Relaxed structures: TiPtGe

One point defect at a time was put into TiPtGe: Ti vacancy; Pt-on-Ti antisite; Pt vacancy. The perfect cell has 24 atoms. Its lattice was held, and the atoms relaxed.

A neutral Ti vacancy in TiPtGe (F-43m), 24-atom cell, relaxed in PBE (GPAW):
{"group": "F-43m", "cell": {"a": 11.974}, "sites": [["Ge", "4c", 0.25, 0.25, 0.25], ["Ge", "4d", 0.25, 0.25, 0.75], ["Ge", "24f", 0, 0, 0.2496], ["Pt", "16e", 0.1252, 0.1252, 0.6252], ["Pt", "16e", 0.1252, 0.1252, 0.1252], ["Ti", "4b", 0, 0, 0.5], ["Ti", "24g", 0.0036, 0.25, 0.75]]}

A neutral Pt-on-Ti antisite in TiPtGe (F-43m), 24-atom cell, relaxed in PBE (GPAW):
{"group": "F-43m", "cell": {"a": 11.974}, "sites": [["Ge", "4c", 0.25, 0.25, 0.25], ["Ge", "4d", 0.25, 0.25, 0.75], ["Ge", "24f", 0, 0, 0.2518], ["Pt", "4a", 0, 0, 0], ["Pt", "16e", 0.1253, 0.1253, 0.6253], ["Pt", "16e", 0.1272, 0.1272, 0.1272], ["Ti", "4b", 0, 0, 0.5], ["Ti", "24g", 0.0019, 0.25, 0.75]]}
